Crystal record: BaSrScTaO6 (P42/mmc)

BaSrScTaO6 was built from Ba2BiTaO6 (Amm2; itself made from PbZrO3 by substitution) by relaxing it anew from a structure of space group R-3, then replacing Bi by Sc, then replacing 50% of the Ba by Sr in an ordered pattern, then rearranging the Sr and Ba atoms into a pattern of space group P42/mmc.

The geometry is from PBEsol (Quantum ESPRESSO, 80 Ry cutoff) under symmetry constraints. Values from the machine-learned potential MACE-MPA-0 follow a separate relaxation.

Computing times, on virtual CPUs of a shared server
Method | k-points | One run
PBEsol (Quantum ESPRESSO) | 4×4×3 | 3.3 min on 8 CPUs
MACE-MPA-0 | n/a | under 1 s on 1 CPU
One run is the wall time to compute the 20-atom cell from scratch, at fixed geometry with those k-points, plus any analysis of its bands, orbitals and charges, which differs between methods.

The crystal is tetragonal (P42/mmc). Its primitive cell in POSCAR format:
BaSrScTaO6
1.0
-2.8716 -1.6579 -4.6892
2.8716 -4.9737 0
-5.7387 -3.3132 4.6856
O Sr Ba Ta Sc
12 2 2 2 2
Direct
0 0 0.2562
0.5 0.5 0.7562
0.2469 0.2407 0.5
0.7407 0.7469 0
0.2469 0.7593 0.5
0.7407 0.2531 0
0 0 0.7438
0.5 0.5 0.2438
0.7531 0.2407 0.5
0.2593 0.7469 0
0.7531 0.7593 0.5
0.2593 0.2531 0
0.5 0 0.75
0.5 0 0.25
0 0.5 0.25
0 0.5 0.75
0 0 0.5
0.5 0.5 0
0 0 0
0.5 0.5 0.5

Band gap (eV): PBEsol gives 3.14
Formation energy (eV/atom): PBEsol gives −3.291, MACE-MPA-0 gives −3.340
Volume per atom (Å³): PBEsol gives 13.38, MACE-MPA-0 gives 14.02

In PBEsol the gap is direct in this ordered cell; the valence edge is mainly O p; the conduction edge is mainly Ta d and Sc d. mBJ in the program VASP has no result, as it failed a test of convergence.

At 0 K, MACE-MPA-0 finds it unstable, with imaginary vibration at the zone centre (down to 70i cm⁻¹). In PBEsol another ordering, of space group P4/nmm, lies 3 meV/atom lower.